Relaxed structures: In3Ga2Al3P8

One point defect at a time was put into In3Ga2Al3P8: Ga-on-Al antisite (site 3 of 3); P interstitial; O interstitial. The perfect cell has 32 atoms. Its lattice was held, and the atoms relaxed.

In3Ga2Al3P8 (Pm), relaxed in r2SCAN:
{"group": "Pm", "cell": {"a": 6.889, "b": 3.98, "c": 13.237, "beta": 99.99}, "sites": [["Al", "1a", 0.0025, 0, 0.0075], ["Al", "1a", 0.7505, 0, 0.2476], ["Al", "1b", 0.997, 0.5, 0.4916], ["Ga", "1b", 0.246, 0.5, 0.2457], ["Ga", "1b", 0.5019, 0.5, 0.0078], ["In", "1a", 0.2475, 0, 0.7533], ["In", "1a", 0.4988, 0, 0.4933], ["In", "1b", 0.7568, 0.5, 0.7564], ["P", "1a", 0.0621, 0, 0.1882], ["P", "1a", 0.3153, 0, 0.9498], ["P", "1a", 0.563, 0, 0.6865], ["P", "1a", 0.8251, 0, 0.4296], ["P", "1b", 0.0583, 0.5, 0.6739], ["P", "1b", 0.2938, 0.5, 0.4261], ["P", "1b", 0.563, 0.5, 0.1908], ["P", "1b", 0.8184, 0.5, 0.952]]}

In3Ga2Al3P8 (Pm), relaxed in r2SCAN+D3(BJ)-ATM:
{"group": "Pm", "cell": {"a": 6.865, "b": 3.966, "c": 13.193, "beta": 99.99}, "sites": [["Al", "1a", 0.0025, 0, 0.0075], ["Al", "1a", 0.7504, 0, 0.2475], ["Al", "1b", 0.9969, 0.5, 0.4916], ["Ga", "1b", 0.2459, 0.5, 0.2456], ["Ga", "1b", 0.5019, 0.5, 0.0078], ["In", "1a", 0.2475, 0, 0.7535], ["In", "1a", 0.4989, 0, 0.4933], ["In", "1b", 0.757, 0.5, 0.7566], ["P", "1a", 0.0621, 0, 0.1882], ["P", "1a", 0.3154, 0, 0.9499], ["P", "1a", 0.5629, 0, 0.6864], ["P", "1a", 0.8251, 0, 0.4296], ["P", "1b", 0.0583, 0.5, 0.6738], ["P", "1b", 0.2937, 0.5, 0.426], ["P", "1b", 0.563, 0.5, 0.1908], ["P", "1b", 0.8184, 0.5, 0.9521]]}

A neutral Ga-on-Al antisite (site 3 of 3) in In3Ga2Al3P8 (Pm), 32-atom cell, relaxed in r2SCAN:
32
Lattice="-6.8893 3.9803 0.0001 -6.8893 -3.9803 0.0001 4.5927 0 13.0366" pbc="T T T"
Ga -3.449 -1.992 0.102
Al -6.891 0 0.097
Al 0 0 0.098
Ga -3.449 1.992 0.102
P -3.447 -1.99 2.486
P -6.89 0 2.452
P -0.003 0 2.454
P -3.447 1.99 2.486
Ga -5.757 -1.991 3.203
Ga -9.173 0 3.229
Al -2.283 0 3.23
Ga -5.757 1.991 3.203
P -5.844 -1.99 5.555
P -9.083 0 5.602
P -2.192 0 5.601
P -5.844 1.99 5.555
Al -8.039 -1.99 6.407
In -11.475 0 6.431
In -4.586 0 6.431
Al -8.039 1.99 6.407
P -1.148 -1.991 8.784
P -1.148 1.991 8.784
P -4.588 0 8.949
P 2.299 0 8.95
In -6.914 0 9.82
In -0.028 0 9.821
In -3.414 -1.991 9.861
In -3.414 1.991 9.861
P -3.438 -1.99 12.411
P -6.898 0 12.382
P -0.01 0 12.385
P -3.438 1.99 12.411

A neutral Ga-on-Al antisite (site 3 of 3) in In3Ga2Al3P8 (Pm), 32-atom cell, relaxed in PBEsol:
32
Lattice="-6.8668 3.97 0.0011 -6.8668 -3.97 0.0011 4.5758 0 12.9912" pbc="T T T"
Ga -3.438 -1.987 0.099
Al -6.869 0 0.094
Al 0 0 0.093
Ga -3.438 1.987 0.099
P -6.867 0 2.447
P 0 0 2.447
P -3.437 -1.987 2.476
P -3.437 1.987 2.476
Ga -5.738 -1.986 3.191
Ga -9.145 0 3.216
Al -2.277 0 3.215
Ga -5.738 1.986 3.191
P -5.822 -1.985 5.537
P -5.822 1.985 5.537
P -9.057 0 5.584
P -2.188 0 5.584
Al -8.015 -1.985 6.389
In -11.439 0 6.412
In -4.572 0 6.411
Al -8.015 1.985 6.389
P -1.144 -1.986 8.761
P -1.144 1.986 8.761
P -4.574 0 8.919
P 2.29 0 8.919
In -3.405 -1.986 9.829
In -6.893 0 9.79
In -0.029 0 9.791
In -3.405 1.986 9.829
P -6.875 0 12.338
P -0.008 0 12.341
P -3.432 -1.985 12.367
P -3.432 1.985 12.367

A neutral Ga-on-Al antisite (site 3 of 3) in In3Ga2Al3P8 (Pm), 32-atom cell, relaxed in r2SCAN+D3(BJ)-ATM:
32
Lattice="-6.8646 3.9661 0.0001 -6.8646 -3.9661 0.0001 4.5762 0 12.9931" pbc="T T T"
Ga -3.436 -1.985 0.102
Al -6.867 0 0.097
Al 0 0 0.098
Ga -3.436 1.985 0.102
P -6.865 0 2.445
P -0.002 0 2.446
P -3.435 -1.983 2.477
P -3.435 1.983 2.477
Ga -5.736 -1.984 3.191
Ga -9.141 0 3.216
Al -2.276 0 3.218
Ga -5.736 1.984 3.191
P -5.823 -1.983 5.535
P -5.823 1.983 5.535
P -9.05 0 5.582
P -2.184 0 5.581
Al -8.011 -1.983 6.385
In -11.434 0 6.409
In -4.569 0 6.41
Al -8.011 1.983 6.385
P -1.143 -1.984 8.753
P -1.143 1.984 8.753
P -4.571 0 8.919
P 2.291 0 8.92
In -3.401 -1.984 9.831
In -6.89 0 9.79
In -0.029 0 9.791
In -3.401 1.984 9.831
P -6.873 0 12.342
P -0.009 0 12.345
P -3.426 -1.983 12.371
P -3.426 1.983 12.371

A neutral P interstitial in In3Ga2Al3P8 (Pm), 32-atom cell, spin-polarized, relaxed in r2SCAN:
33
Lattice="-6.8893 3.9803 0.0001 -6.8893 -3.9803 0.0001 4.5927 0 13.0366" pbc="T T T"
Al -6.817 0.013 0.118
Ga -10.295 1.981 0.107
Al -6.817 3.95 0.118
Ga -3.632 1.981 0.194
P -8.243 -1.999 0.286
P -3.403 -1.999 2.478
P -6.824 0.024 2.472
P 0.066 -0.041 2.472
P -3.47 1.981 2.563
Ga -5.717 -1.999 3.185
Al -9.134 -0.019 3.195
Al -2.245 0.002 3.195
Ga -5.721 1.981 3.249
P -5.803 -1.999 5.537
P -5.801 1.981 5.538
P -9.044 -0.013 5.565
P -2.154 -0.005 5.565
Al -7.981 1.981 6.308
Al -8.004 -1.999 6.373
In -11.441 -0.023 6.375
In -4.552 0.006 6.375
P -1.046 -1.999 8.625
P -1.128 1.981 8.754
P 2.267 -0.083 8.885
P -4.623 0.066 8.885
In -3.424 -1.999 9.391
In -6.937 -0.005 9.807
In -0.047 -0.012 9.807
In -3.369 1.981 9.86
P -2.365 -1.999 11.627
P -6.85 -0.019 12.375
P 0.039 0.002 12.375
P -3.402 1.981 12.399

A neutral P interstitial in In3Ga2Al3P8 (Pm), 32-atom cell, spin-polarized, relaxed in PBEsol:
33
Lattice="-6.8668 3.97 0.0011 -6.8668 -3.97 0.0011 4.5758 0 12.9912" pbc="T T T"
Al -6.792 0.034 0.109
Ga -10.271 1.976 0.096
Al -6.792 3.919 0.109
Ga -3.598 1.976 0.169
P -8.187 -1.994 0.372
P -3.391 -1.994 2.459
P -6.793 0.029 2.462
P 0.074 -0.046 2.461
P -3.457 1.976 2.541
Ga -5.696 -1.994 3.16
Al -9.1 -0.022 3.165
Al -2.233 0.005 3.163
Ga -5.694 1.976 3.252
P -5.783 -1.994 5.509
P -9.016 -0.011 5.536
P -2.15 -0.006 5.535
P -5.775 1.976 5.541
Al -7.982 -1.994 6.344
Al -7.964 1.976 6.291
In -11.399 -0.013 6.359
In -4.532 -0.005 6.358
P -1.088 -1.994 8.612
P -1.125 1.976 8.719
P 2.245 -0.084 8.859
P -4.621 0.067 8.86
In -3.45 -1.994 9.423
In -6.933 0.004 9.768
In -0.066 -0.022 9.767
In -3.36 1.976 9.815
P -2.311 -1.994 11.628
P -6.826 -0.019 12.317
P 0.041 0.002 12.316
P -3.407 1.976 12.342

A neutral P interstitial in In3Ga2Al3P8 (Pm), 32-atom cell, spin-polarized, relaxed in r2SCAN+D3(BJ)-ATM:
33
Lattice="-6.8646 3.9661 0.0001 -6.8646 -3.9661 0.0001 4.5762 0 12.9931" pbc="T T T"
Al -6.792 0.012 0.119
Ga -10.256 1.974 0.106
Al -6.792 3.936 0.119
Ga -3.619 1.974 0.193
P -8.21 -1.992 0.283
P -3.39 -1.992 2.47
P -6.797 0.024 2.466
P 0.068 -0.042 2.466
P -3.456 1.974 2.554
Ga -5.695 -1.992 3.173
Al -9.099 -0.019 3.182
Al -2.235 0.001 3.182
Ga -5.698 1.974 3.239
P -5.782 -1.992 5.517
P -9.01 -0.013 5.545
P -2.146 -0.005 5.545
P -5.779 1.974 5.52
Al -7.953 1.974 6.284
Al -7.975 -1.992 6.352
In -11.399 -0.022 6.355
In -4.534 0.005 6.355
P -1.048 -1.992 8.594
P -1.123 1.974 8.724
P 2.254 -0.088 8.857
P -4.611 0.071 8.857
In -3.422 -1.992 9.355
In -6.917 -0.003 9.778
In -0.053 -0.015 9.778
In -3.354 1.974 9.832
P -2.353 -1.992 11.581
P -6.824 -0.018 12.335
P 0.04 0 12.335
P -3.389 1.974 12.361

A neutral O interstitial in In3Ga2Al3P8 (Pm), 32-atom cell, relaxed in r2SCAN:
33
Lattice="-6.8893 3.9803 0.0001 -6.8893 -3.9803 0.0001 4.5927 0 13.0366" pbc="T T T"
Ga -3.482 -1.911 0.126
Al -6.797 -0.401 0.173
Ga -3.377 1.93 0.16
Al -6.746 3.818 0.174
P -3.398 -2.024 2.509
P -6.843 -0.068 2.487
P 0.071 -0.075 2.52
P -3.388 1.933 2.535
Ga -5.701 -2.037 3.246
Al -9.128 -0.042 3.244
Al -2.225 -0.054 3.272
Ga -5.694 1.914 3.251
P -5.821 -1.98 5.573
P -9.053 -0.01 5.616
P -2.147 -0.021 5.645
P -5.803 1.936 5.599
Al -8.01 -1.994 6.436
In -11.465 -0.001 6.378
Al -8.002 1.968 6.448
In -4.532 -0.034 6.509
P -1.113 -2.009 8.826
P -1.163 2.038 8.809
P 2.208 0.206 8.864
P -4.518 0.075 9.026
In -3.486 2.232 9.726
In -0.076 0.027 9.844
In -3.366 -1.938 9.928
In -6.855 -0.005 9.866
P -3.601 2.198 12.256
P -3.392 -2.302 12.449
P -6.779 -0.036 12.43
P -0.026 0.009 12.405
O -3.266 0.638 12.355

A neutral O interstitial in In3Ga2Al3P8 (Pm), 32-atom cell, relaxed in PBEsol:
33
Lattice="-6.8668 3.97 0.0011 -6.8668 -3.97 0.0011 4.5758 0 12.9912" pbc="T T T"
Ga -3.478 -1.894 0.124
Al -6.787 -0.418 0.167
Ga -3.361 1.927 0.158
Al -6.703 3.777 0.177
P -3.39 -2.015 2.498
P -6.82 -0.061 2.478
P 0.078 -0.072 2.519
P -3.377 1.93 2.527
Ga -5.682 -2.024 3.231
Al -9.1 -0.038 3.231
Ga -5.671 1.91 3.243
Al -2.216 -0.052 3.259
P -5.798 -1.968 5.555
P -9.027 -0.006 5.6
P -2.138 -0.018 5.629
P -5.779 1.926 5.585
Al -7.984 -1.984 6.419
In -11.431 -0.001 6.352
Al -7.976 1.965 6.432
In -4.511 -0.035 6.497
P -1.105 -2.009 8.804
P 2.19 0.23 8.826
P -1.161 2.038 8.786
P -4.491 0.086 9.003
In -3.48 2.253 9.69
In -6.823 -0.009 9.836
In -0.081 0.028 9.811
In -3.35 -1.926 9.901
P -3.594 2.178 12.209
O -3.311 0.596 12.292
P -3.386 -2.332 12.403
P -6.742 -0.032 12.386
P -0.038 0.023 12.358

A neutral O interstitial in In3Ga2Al3P8 (Pm), 32-atom cell, relaxed in r2SCAN+D3(BJ)-ATM:
33
Lattice="-6.8646 3.9661 0.0001 -6.8646 -3.9661 0.0001 4.5762 0 12.9931" pbc="T T T"
Ga -3.468 -1.903 0.127
Al -6.777 -0.406 0.168
Ga -3.361 1.922 0.161
Al -6.713 3.791 0.177
P -3.387 -2.015 2.501
P -6.822 -0.064 2.474
P 0.073 -0.075 2.514
P -3.375 1.926 2.528
Ga -5.683 -2.026 3.231
Al -9.097 -0.04 3.232
Ga -5.673 1.907 3.241
Al -2.217 -0.053 3.261
P -5.801 -1.969 5.552
P -9.021 -0.008 5.596
P -2.137 -0.02 5.627
P -5.782 1.927 5.581
Al -7.982 -1.985 6.415
In -11.425 -0.001 6.353
Al -7.974 1.962 6.428
In -4.513 -0.035 6.491
P -1.108 -2.003 8.798
P 2.195 0.218 8.831
P -1.159 2.034 8.779
P -4.498 0.081 8.999
In -3.475 2.237 9.693
In -6.828 -0.006 9.837
In -0.079 0.028 9.814
In -3.352 -1.926 9.901
P -3.585 2.185 12.214
O -3.268 0.619 12.295
P -3.379 -2.31 12.41
P -6.747 -0.037 12.39
P -0.029 0.011 12.365
